Relaxed structures: Cs2AgSbBr6

Biaxial strain was applied to Cs2AgSbBr6 in the (001) plane. Positive strain is tensile. Indices refer to the conventional cell of the ordered crystal (Fm-3m). The atoms and the rest of the lattice relaxed, so that the only stress is the imposed one.

Cs2AgSbBr6 (Fm-3m), relaxed in LDA (SIESTA):
{"group": "Fm-3m", "cell": {"a": 10.927}, "sites": [["Ag", "4b", 0, 0, 0.5], ["Br", "24e", 0, 0, 0.253], ["Cs", "8c", 0.25, 0.25, 0.25], ["Sb", "4a", 0, 0, 0]]}

Cs2AgSbBr6 (Fm-3m), -1% biaxial strain in the (001) plane, relaxed in r2SCAN (VASP):
{"group": "I4/mmm", "cell": {"a": 7.863, "c": 11.322}, "sites": [["Ag", "2b", 0, 0, 0.5], ["Br", "4e", 0, 0, 0.2478], ["Br", "8h", 0.2493, 0.2493, 0.5], ["Cs", "4d", 0, 0.5, 0.25], ["Sb", "2a", 0, 0, 0]]}

Cs2AgSbBr6 (Fm-3m), -1% biaxial strain in the (001) plane, relaxed in PBEsol (GPAW):
{"group": "I4/mmm", "cell": {"a": 7.762, "c": 11.171}, "sites": [["Ag", "2b", 0, 0, 0.5], ["Br", "4e", 0, 0, 0.2497], ["Br", "8h", 0.2476, 0.2476, 0.5], ["Cs", "4d", 0, 0.5, 0.25], ["Sb", "2a", 0, 0, 0]]}

Cs2AgSbBr6 (Fm-3m), -1% biaxial strain in the (001) plane, relaxed in LDA (SIESTA):
{"group": "I4/mmm", "cell": {"a": 7.649, "c": 10.994}, "sites": [["Ag", "2b", 0, 0, 0.5], ["Br", "4e", 0, 0, 0.252], ["Br", "8h", 0.2462, 0.2462, 0.5], ["Cs", "4d", 0, 0.5, 0.25], ["Sb", "2a", 0, 0, 0]]}

Cs2AgSbBr6 (Fm-3m), -2% biaxial strain in the (001) plane, relaxed in r2SCAN (VASP):
{"group": "I4/mmm", "cell": {"a": 7.784, "c": 11.419}, "sites": [["Ag", "2b", 0, 0, 0.5], ["Br", "4e", 0, 0, 0.246], ["Br", "8h", 0.2481, 0.2481, 0.5], ["Cs", "4d", 0, 0.5, 0.25], ["Sb", "2a", 0, 0, 0]]}

Cs2AgSbBr6 (Fm-3m), -2% biaxial strain in the (001) plane, relaxed in PBEsol (GPAW):
{"group": "I4/mmm", "cell": {"a": 7.683, "c": 11.261}, "sites": [["Ag", "2b", 0, 0, 0.5], ["Br", "4e", 0, 0, 0.2481], ["Br", "8h", 0.2466, 0.2466, 0.5], ["Cs", "4d", 0, 0.5, 0.25], ["Sb", "2a", 0, 0, 0]]}

Cs2AgSbBr6 (Fm-3m), -2% biaxial strain in the (001) plane, relaxed in LDA (SIESTA):
{"group": "I4/mmm", "cell": {"a": 7.572, "c": 11.062}, "sites": [["Ag", "2b", 0, 0, 0.5], ["Br", "4e", 0, 0, 0.2509], ["Br", "8h", 0.2454, 0.2454, 0.5], ["Cs", "4d", 0, 0.5, 0.25], ["Sb", "2a", 0, 0, 0]]}

Cs2AgSbBr6 (Fm-3m), -3% biaxial strain in the (001) plane, relaxed in r2SCAN (VASP):
{"group": "I4/mmm", "cell": {"a": 7.704, "c": 11.517}, "sites": [["Ag", "2b", 0, 0, 0.5], ["Br", "4e", 0, 0, 0.2443], ["Br", "8h", 0.2472, 0.2472, 0.5], ["Cs", "4d", 0, 0.5, 0.25], ["Sb", "2a", 0, 0, 0]]}

Cs2AgSbBr6 (Fm-3m), -3% biaxial strain in the (001) plane, relaxed in PBEsol (GPAW):
{"group": "I4/mmm", "cell": {"a": 7.605, "c": 11.352}, "sites": [["Ag", "2b", 0, 0, 0.5], ["Br", "4e", 0, 0, 0.2465], ["Br", "8h", 0.2458, 0.2458, 0.5], ["Cs", "4d", 0, 0.5, 0.25], ["Sb", "2a", 0, 0, 0]]}

Cs2AgSbBr6 (Fm-3m), -3% biaxial strain in the (001) plane, relaxed in LDA (SIESTA):
{"group": "I4/mmm", "cell": {"a": 7.495, "c": 11.132}, "sites": [["Ag", "2b", 0, 0, 0.5], ["Br", "4e", 0, 0, 0.2499], ["Br", "8h", 0.2448, 0.2448, 0.5], ["Cs", "4d", 0, 0.5, 0.25], ["Sb", "2a", 0, 0, 0]]}

Cs2AgSbBr6 (Fm-3m), -3% biaxial strain in the (001) plane, other dimensions held, relaxed in r2SCAN (VASP):
{"group": "I4/mmm", "cell": {"a": 7.704, "c": 11.232}, "sites": [["Ag", "2b", 0, 0, 0.5], ["Br", "4e", 0, 0, 0.2481], ["Br", "8h", 0.2477, 0.2477, 0.5], ["Cs", "4d", 0, 0.5, 0.25], ["Sb", "2a", 0, 0, 0]]}

Cs2AgSbBr6 (Fm-3m), -3% biaxial strain in the (001) plane, other dimensions held, relaxed in PBEsol (GPAW):
{"group": "I4/mmm", "cell": {"a": 7.605, "c": 11.088}, "sites": [["Ag", "2b", 0, 0, 0.5], ["Br", "4e", 0, 0, 0.2498], ["Br", "8h", 0.2464, 0.2464, 0.5], ["Cs", "4d", 0, 0.5, 0.25], ["Sb", "2a", 0, 0, 0]]}

Cs2AgSbBr6 (Fm-3m), -3% biaxial strain in the (001) plane, other dimensions held, relaxed in LDA (SIESTA):
{"group": "I4/mmm", "cell": {"a": 7.495, "c": 10.927}, "sites": [["Ag", "2b", 0, 0, 0.5], ["Br", "4e", 0, 0, 0.2518], ["Br", "8h", 0.2452, 0.2452, 0.5], ["Cs", "4d", 0, 0.5, 0.25], ["Sb", "2a", 0, 0, 0]]}
